Relaxed structures: FeZn13

Shear strain was applied to FeZn13 between [100] and [010]. The strain is the decrease of the right angle between them, in hundredths of a radian. Only the atoms relaxed in the strained cells.

FeZn13 (C2/m), relaxed in PW91 (SIESTA):
{"group": "C2/m", "cell": {"a": 10.66, "b": 7.449, "c": 5.001, "beta": 100.96}, "sites": [["Fe", "2c", 0, 0, 0.5], ["Zn", "2a", 0, 0, 0], ["Zn", "4i", 0.1131, 0.5, 0.93], ["Zn", "4i", 0.2199, 0, 0.3661], ["Zn", "8j", 0.0775, 0.2954, 0.3156], ["Zn", "8j", 0.175, 0.1788, 0.8056]]}

FeZn13 (C2/m), +1.5% shear strain between [100] and [010], relaxed in PBEsol (VASP):
{"group": "P-1", "cell": {"a": 5.011, "b": 6.409, "c": 6.5, "alpha": 70.07, "beta": 80.93, "gamma": 81.0}, "sites": [["Fe", "1d", 0.5, 0, 0], ["Zn", "1a", 0, 0, 0], ["Zn", "2i", 0.0636, 0.6143, 0.614], ["Zn", "2i", 0.1988, 0.9957, 0.3548], ["Zn", "2i", 0.2, 0.3564, 0.9947], ["Zn", "2i", 0.3172, 0.6299, 0.2181], ["Zn", "2i", 0.3178, 0.2176, 0.6299], ["Zn", "2i", 0.3735, 0.7777, 0.7786]]}

FeZn13 (C2/m), +1.5% shear strain between [100] and [010], relaxed in PW91 (SIESTA):
{"group": "P-1", "cell": {"a": 5.004, "b": 6.454, "c": 6.545, "alpha": 70.14, "beta": 81.09, "gamma": 81.15}, "sites": [["Fe", "1d", 0.5, 0, 0], ["Zn", "1a", 0, 0, 0], ["Zn", "2i", 0.0691, 0.6145, 0.6116], ["Zn", "2i", 0.1941, 0.9978, 0.3529], ["Zn", "2i", 0.1975, 0.3561, 0.9943], ["Zn", "2i", 0.31, 0.6294, 0.2149], ["Zn", "2i", 0.3176, 0.2187, 0.6282], ["Zn", "2i", 0.3683, 0.7804, 0.7775]]}

FeZn13 (C2/m), +3% shear strain between [100] and [010], relaxed in PBEsol (VASP):
{"group": "P-1", "cell": {"a": 5.011, "b": 6.364, "c": 6.546, "alpha": 70.06, "beta": 80.9, "gamma": 81.03}, "sites": [["Fe", "1d", 0.5, 0, 0], ["Zn", "1a", 0, 0, 0], ["Zn", "2i", 0.0638, 0.6143, 0.6139], ["Zn", "2i", 0.1982, 0.9962, 0.354], ["Zn", "2i", 0.2005, 0.3571, 0.9942], ["Zn", "2i", 0.317, 0.6297, 0.2184], ["Zn", "2i", 0.3183, 0.2173, 0.6296], ["Zn", "2i", 0.3735, 0.7772, 0.7792]]}

FeZn13 (C2/m), +3% shear strain between [100] and [010], relaxed in PW91 (SIESTA):
{"group": "P-1", "cell": {"a": 5.004, "b": 6.408, "c": 6.591, "alpha": 70.13, "beta": 81.05, "gamma": 81.18}, "sites": [["Fe", "1d", 0.5, 0, 0], ["Zn", "1a", 0, 0, 0], ["Zn", "2i", 0.0682, 0.6147, 0.6115], ["Zn", "2i", 0.1927, 0.9986, 0.3517], ["Zn", "2i", 0.1983, 0.3565, 0.9938], ["Zn", "2i", 0.3098, 0.6297, 0.2149], ["Zn", "2i", 0.3177, 0.218, 0.6295], ["Zn", "2i", 0.3681, 0.7789, 0.7786]]}

FeZn13 (C2/m), +4.5% shear strain between [100] and [010], relaxed in PBEsol (VASP):
{"group": "P-1", "cell": {"a": 5.011, "b": 6.318, "c": 6.591, "alpha": 70.05, "beta": 80.87, "gamma": 81.06}, "sites": [["Fe", "1d", 0.5, 0, 0], ["Zn", "1a", 0, 0, 0], ["Zn", "2i", 0.0643, 0.6144, 0.6136], ["Zn", "2i", 0.1975, 0.9969, 0.353], ["Zn", "2i", 0.2011, 0.3579, 0.9936], ["Zn", "2i", 0.3168, 0.6295, 0.2187], ["Zn", "2i", 0.3192, 0.2173, 0.6291], ["Zn", "2i", 0.3732, 0.7767, 0.7798]]}

FeZn13 (C2/m), +4.5% shear strain between [100] and [010], relaxed in PW91 (SIESTA):
{"group": "P-1", "cell": {"a": 5.004, "b": 6.362, "c": 6.637, "alpha": 70.12, "beta": 81.02, "gamma": 81.21}, "sites": [["Fe", "1d", 0.5, 0, 0], ["Zn", "1a", 0, 0, 0], ["Zn", "2i", 0.069, 0.614, 0.6124], ["Zn", "2i", 0.1927, 0.9988, 0.3513], ["Zn", "2i", 0.1984, 0.3561, 0.9955], ["Zn", "2i", 0.3115, 0.6286, 0.2159], ["Zn", "2i", 0.3178, 0.219, 0.6271], ["Zn", "2i", 0.3665, 0.7801, 0.7789]]}
